Hf2Ta2WRu (Pmm2)

This crystal was modelled from Ta4WRu (P4/mmm) by making a 2 + 2 superlattice of Ta and Hf (100) planes.

Structure relaxed by r2SCAN in the program VASP. Relaxed separately: PBEsol (VASP) and the machine-learned potential MACE-MPA-0.

Computing times, on virtual CPUs of a shared Intel Xeon server
Method | k-points | One run
r2SCAN (VASP) | 10×5×4 | not given
r2SCAN (GPAW) | 10×5×4 | 8.3 min on 8 CPUs
PBEsol (VASP) | 10×5×4 | not given
OFR2 (VASP) | 10×5×4 | not given
MACE-MPA-0 | n/a | under 1 s on 1 CPU
One run is the wall time to compute the 12-atom cell from scratch, at fixed geometry with those k-points, plus any analysis of its bands, orbitals and charges, which differs between methods.

The density of states is a broadened average over interpolated bands, and can be 20% or more from the value at the Fermi level itself.

Formation energy (eV/atom): r2SCAN gives −0.193, PBEsol gives −0.175, MACE-MPA-0 gives −0.181
Volume per atom (Å³): r2SCAN gives 17.78, PBEsol gives 17.38, MACE-MPA-0 gives 18.09
Bulk modulus (GPa): MACE-MPA-0 gives 200
Density of states within 0.4 eV of E_F (states/eV per atom): r2SCAN gives 0.89, PBEsol gives 0.91

It has no band gap in r2SCAN, and the states at the Fermi level are mainly Hf d, W d and Ta d.

At 0 K, MACE-MPA-0 finds no imaginary vibration in a supercell of 24 atoms.

data_Hf2Ta2WRu
_symmetry_space_group_name_H-M 'Pmm2'
_symmetry_Int_Tables_number 25
_cell_length_a 3.244
_cell_length_b 10.086
_cell_length_c 6.522
_cell_angle_alpha 90
_cell_angle_beta 90
_cell_angle_gamma 90
loop_
_atom_site_label
_atom_site_fract_x
_atom_site_fract_y
_atom_site_fract_z
Ru1 0.5 0.5 0.2591
Ru2 0.5 0.5 0.7433
Hf1 0 0.3456 0.998
Ta1 0 0.3428 0.5029
Hf2 0.5 0.1577 0.2524
Ta2 0.5 0.1607 0.7463
W1 0 0 0.9876
W2 0 0 0.511